Computed properties of CaMgZn (I4mm)

This crystal was modelled from CaMgCu (I4mm) by replacing Cu by Zn.

Method
r2SCAN: meta-GGA DFT (our DFT code), gave the structure
HSE06: hybrid DFT (our DFT code), relaxed for itself

Computing times, on virtual CPUs of a shared AMD EPYC server
Method | k-points | One run
r2SCAN (our DFT code) | 10×10×10 | 35 s on 1 CPU
SCAN (VASP) | 10×10×10 | not given
HSE12s (our DFT code) | 8×8×8 | 55 s on 2 CPUs
HSE06 (our DFT code) | 8×8×8 | 58 s on 2 CPUs
One run is the wall time to compute the 3-atom cell from scratch, at fixed geometry with those k-points, plus any analysis of its bands, orbitals and charges, which differs between methods.

The plasma energy is the unscreened one, from the bands' slopes on the Fermi surface, which was sampled on a fine grid of its own, and not on the k-mesh. It is not the plasmon's energy, which is shifted by transitions between bands. Among metals that have been measured, Drude fits to optical data mostly come within 10% of such values for simple and noble metals. They are up to about 40% lower for transition metals and their compounds, and lower still for strongly correlated ones. The mean over directions is a root mean square. The resistivity is only the part that phonons cause in a perfect, ordered crystal, by the Boltzmann equation with harmonic phonons and no thermal expansion. In tests, half of 74 compounds measured 1.1 to 2 times r2SCAN's value, or 1.2 to 2.1 times PBEsol's, in part from their defects. A quarter measured more, carbides often several times as much, and a few about a third less than was computed. The mean over directions is the inverse of the mean conductivity, and is near a polycrystal's value. HSE06 tends to make a metal's bands too wide and its moments too large, so a GGA is often nearer to measurement.

Structure
The crystal is tetragonal (I4mm). Its primitive cell in POSCAR format:
CaMgZn
1.0
-3.5142 0 0
0 3.5142 0
1.7571 -1.7571 -5.8226
Mg Ca Zn
1 1 1
Direct
0.716 0.716 0.4319
0.0032 0.0032 0.0064
0.3361 0.3361 0.6723

Properties
Formation energy (eV/atom): r2SCAN gives −0.135, HSE06 gives −0.110
Volume per atom (Å³): r2SCAN gives 23.97, HSE06 gives 24.60
Resistivity from phonons at 300 K (mean over directions), in μΩ cm: r2SCAN gives 15.0
Drude plasma energy (mean over directions), in eV: r2SCAN gives 5.73

It has no band gap in r2SCAN. It has none in HSE12s or HSE06 either. Local-orbital LDA in the program SIESTA disagrees on the volume per atom, giving 21.89 Å³. Local-orbital PBEsol in the program CP2K has no result, as it failed a test of convergence.

Stability
At 0 K, r2SCAN finds no imaginary vibration in a supercell of 192 atoms.